Relaxed structures: YbSi

Biaxial strain was applied to YbSi in the (100) plane. Positive strain is tensile. The atoms and the rest of the lattice relaxed, so that the only stress is the imposed one.

YbSi (Cmcm), relaxed in PBE (VASP):
{"group": "Cmcm", "cell": {"a": 4.506, "b": 10.663, "c": 3.877}, "sites": [["Si", "4c", 0, 0.4307, 0.25], ["Yb", "4c", 0, 0.1392, 0.25]]}

YbSi (Cmcm), +1% biaxial strain in the (100) plane, relaxed in PBE (VASP):
{"group": "Cmcm", "cell": {"a": 4.476, "b": 10.771, "c": 3.915}, "sites": [["Si", "4c", 0, 0.4313, 0.25], ["Yb", "4c", 0, 0.1391, 0.25]]}

YbSi (Cmcm), +2% biaxial strain in the (100) plane, relaxed in PBE (VASP):
{"group": "Cmcm", "cell": {"a": 4.447, "b": 10.877, "c": 3.954}, "sites": [["Si", "4c", 0, 0.432, 0.25], ["Yb", "4c", 0, 0.1389, 0.25]]}

YbSi (Cmcm), +3% biaxial strain in the (100) plane, relaxed in PBE (VASP):
{"group": "Cmcm", "cell": {"a": 4.42, "b": 10.984, "c": 3.993}, "sites": [["Si", "4c", 0, 0.4325, 0.25], ["Yb", "4c", 0, 0.1386, 0.25]]}

YbSi (Cmcm), +3% biaxial strain in the (100) plane, other dimensions held, relaxed in PBE (VASP):
{"group": "Cmcm", "cell": {"a": 4.506, "b": 10.984, "c": 3.993}, "sites": [["Si", "4c", 0, 0.4322, 0.25], ["Yb", "4c", 0, 0.1379, 0.25]]}
